Relaxed structures: TaNbP2

Biaxial strain was applied to TaNbP2 in the (010) plane. Positive strain is tensile. Indices refer to the conventional cell of the ordered crystal (Imm2). On the tetragonal axes of the simpler crystal in which Nb and Ta aren't told apart, (010) is of the type {100}. The atoms and the rest of the lattice relaxed, so that the only stress is the imposed one.

TaNbP2 (Imm2), -2.4% biaxial strain in the (010) plane, relaxed in PBE (VASP):
{"group": "Imm2", "cell": {"a": 3.253, "b": 3.419, "c": 11.149}, "sites": [["Nb", "2b", 0, 0.5, 0.2488], ["P", "2a", 0, 0, 0.9187], ["P", "2b", 0, 0.5, 0.6671], ["Ta", "2a", 0, 0, 0.5001]]}

TaNbP2 (Imm2), -2.4% biaxial strain in the (010) plane, relaxed in r2SCAN (VASP):
{"group": "Imm2", "cell": {"a": 3.244, "b": 3.405, "c": 11.156}, "sites": [["Nb", "2b", 0, 0.5, 0.2491], ["P", "2a", 0, 0, 0.9186], ["P", "2b", 0, 0.5, 0.6667], ["Ta", "2a", 0, 0, 0.5003]]}

TaNbP2 (Imm2), -1.2% biaxial strain in the (010) plane, relaxed in PBE (VASP):
{"group": "Imm2", "cell": {"a": 3.293, "b": 3.382, "c": 11.286}, "sites": [["Nb", "2b", 0, 0.5, 0.2494], ["P", "2a", 0, 0, 0.9179], ["P", "2b", 0, 0.5, 0.6671], ["Ta", "2a", 0, 0, 0.5003]]}

TaNbP2 (Imm2), -1.2% biaxial strain in the (010) plane, relaxed in r2SCAN (VASP):
{"group": "Imm2", "cell": {"a": 3.284, "b": 3.37, "c": 11.293}, "sites": [["Nb", "2b", 0, 0.5, 0.2496], ["P", "2a", 0, 0, 0.918], ["P", "2b", 0, 0.5, 0.6667], ["Ta", "2a", 0, 0, 0.5005]]}

TaNbP2 (Imm2), +1.2% biaxial strain in the (010) plane, relaxed in PBE (VASP):
{"group": "Imm2", "cell": {"a": 3.314, "b": 3.373, "c": 11.56}, "sites": [["Nb", "2b", 0, 0.5, 0.2494], ["P", "2a", 0, 0, 0.0832], ["P", "2b", 0, 0.5, 0.8328], ["Ta", "2a", 0, 0, 0.4998]]}

TaNbP2 (Imm2), +1.2% biaxial strain in the (010) plane, relaxed in r2SCAN (VASP):
{"group": "Imm2", "cell": {"a": 3.305, "b": 3.363, "c": 11.568}, "sites": [["Nb", "2b", 0, 0.5, 0.2493], ["P", "2a", 0, 0, 0.083], ["P", "2b", 0, 0.5, 0.8333], ["Ta", "2a", 0, 0, 0.4997]]}

TaNbP2 (Imm2), +2.4% biaxial strain in the (010) plane, relaxed in PBE (VASP):
{"group": "Imm2", "cell": {"a": 3.282, "b": 3.413, "c": 11.698}, "sites": [["Nb", "2b", 0, 0.5, 0.2489], ["P", "2a", 0, 0, 0.0837], ["P", "2b", 0, 0.5, 0.8328], ["Ta", "2a", 0, 0, 0.4999]]}

TaNbP2 (Imm2), +2.4% biaxial strain in the (010) plane, relaxed in r2SCAN (VASP):
{"group": "Imm2", "cell": {"a": 3.274, "b": 3.403, "c": 11.705}, "sites": [["Nb", "2b", 0, 0.5, 0.2488], ["P", "2a", 0, 0, 0.0834], ["P", "2b", 0, 0.5, 0.8333], ["Ta", "2a", 0, 0, 0.4998]]}

TaNbP2 (Imm2), +2.4% biaxial strain in the (010) plane, other dimensions held, relaxed in PBE (VASP):
{"group": "Imm2", "cell": {"a": 3.347, "b": 3.413, "c": 11.698}, "sites": [["Nb", "2b", 0, 0.5, 0.2493], ["P", "2a", 0, 0, 0.0831], ["P", "2b", 0, 0.5, 0.833], ["Ta", "2a", 0, 0, 0.4998]]}

TaNbP2 (Imm2), +2.4% biaxial strain in the (010) plane, other dimensions held, relaxed in r2SCAN (VASP):
{"group": "Imm2", "cell": {"a": 3.336, "b": 3.403, "c": 11.705}, "sites": [["Nb", "2b", 0, 0.5, 0.2493], ["P", "2a", 0, 0, 0.0829], ["P", "2b", 0, 0.5, 0.8334], ["Ta", "2a", 0, 0, 0.4996]]}
